BaTl4Sb2 (C2/m)

This crystal was modelled from BaIn4Sb2 (C2/m) by replacing In by Tl.

Method
PBEsol: plane-wave DFT (GPAW), gave the structure

Computing times, on virtual CPUs of a shared AMD EPYC server
Method | k-points | One run
PBEsol (GPAW) | 8×8×5 | 3 min on 8 CPUs
r2SCAN (GPAW) | 8×8×5 | 7.6 min on 8 CPUs
HSE06 (VASP) | 5×5×3 | not given
One run is the wall time to compute the 7-atom cell from scratch, at fixed geometry with those k-points, plus any analysis of its bands, orbitals and charges, which differs between methods.

The density of states is a broadened average over interpolated bands, and can be 20% or more from the value at the Fermi level itself.

Structure
The crystal is monoclinic (C2/m). Its primitive cell in JSON:
{"lattice_angstrom": [[-3.5713, -2.6705, -4.178], [-3.5713, 2.6705, -4.178], [9.3412, 0.0, -0.7412]], "species": ["Tl", "Tl", "Tl", "Tl", "Sb", "Sb", "Ba"], "fractional": [[0.1939, 0.1939, 0.7446], [0.8061, 0.8061, 0.2554], [0.312, 0.312, 0.469], [0.688, 0.688, 0.531], [0.4035, 0.4035, 0.1707], [0.5965, 0.5965, 0.8293], [0.0, 0.0, 0.0]]}

Properties
Property | PBEsol
Formation energy (eV/atom) | −0.240
Volume per atom (Å³) | 31.80
Density of states at E_F (states/eV per atom) | 0.41

It has no band gap in PBEsol, and the states at the Fermi level are mainly Sb p and Tl p. N12 in the program VASP has no result, as it relaxes the crystal to another structure. r2SCAN in the program VASP has no result, as its relaxation didn't settle in 14 steps.